Magnetic moments of Ca2InVO6 (C2/m)

The starting structure is that of Sr2InTaO6 (C2/m), with Ta replaced by V, and Sr replaced by Ca.

VASP relaxed the atoms and the lattice in PBE+U, with PBE PAW potentials (O, Ca_pv, V_pv, In_d), a 520 eV cutoff, Gaussian smearing of 0.05 eV, U = 3.25 eV on V d and 5×5×5 k-points along the computed cell's own vectors. r2SCAN was run once at that geometry, with no U, from the same starting spins. The spins are collinear and spin–orbit coupling is left out, so no moment has an orbital part. An atom's moment is the part within a sphere round it, so the atoms' moments needn't add up to the cell's.

Computing times, on virtual CPUs of a shared server
Method | k-points | Work | Runs | Total CPU time
PBE+U (VASP) | 5×5×5 | 1 cell of 10 atoms, relaxed | 6 | 2.5 h
r2SCAN (VASP) | 5×5×5 | 1 cell of 10 atoms, fixed geometry | 1 | 13 min
A total includes any relaxation, mostly from another method's geometry, and further runs for band edges, spin states, other properties or references, whose cells and meshes can differ.

A machine-learned potential finds that the relaxed structure, once disturbed, distorts and gains about 24 meV per atom or more. The PBE+U formation energy is against the pure elements, each relaxed by the same method but with no U on V. It includes the fitted corrections of Wang et al. (2021) that the Materials Project uses: −0.687 eV for each O and −1.700 eV for each V. In a test on known compounds, such values lay typically 0.05 eV per atom from measured enthalpies, and over 0.18 in one case of ten. It doesn't show whether the crystal is stable against other compounds.

The crystal is monoclinic (C2/m). Its 10-atom cell in JSON:
{"lattice_angstrom": [[4.7688, -2.7935, 0.0393], [4.7688, 2.7935, 0.0393], [-3.1873, 0.0, 4.5755]], "species": ["O", "O", "O", "O", "O", "O", "Ca", "Ca", "V", "In"], "fractional": [[0.2712, 0.2712, 0.165], [0.7288, 0.7288, 0.835], [0.6781, 0.2017, 0.6719], [0.7983, 0.3219, 0.3281], [0.3219, 0.7983, 0.3281], [0.2017, 0.6781, 0.6719], [0.2477, 0.2477, 0.7253], [0.7523, 0.7523, 0.2747], [0.5, 0.5, 0.5], [0.0, 0.0, 0.0]]}

Spin moments in μB, in the same order of atoms:
PBE+U: 0.00 0.00 0.00 0.00 0.00 0.00 0.00 0.00 0.00 0.00
r2SCAN: 0.00 0.00 0.00 0.00 0.00 0.00 0.00 0.00 0.00 0.00

Net spin moment of the 10-atom cell: PBE+U gives 0.00 μB, r2SCAN gives 0.00 μB
Formation energy: PBE+U gives −2.695 eV/atom
Volume: PBE+U gives 12.26 Å³ per atom

In PBE+U the state given has no atom with a moment of 0.1 μB or more, and a gap at the computed k-points. Its spins started with sizes of 3 μB on V. The crystal was first relaxed from a start with parallel spins, and two other patterns of signs were then tried at that geometry. Both ended with much the same moments as the first. An order that wasn't tried may lie lower. The relaxation kept the symmetry of the atoms and their starting spins. Any distortions of under 0.02 Å were then averaged out.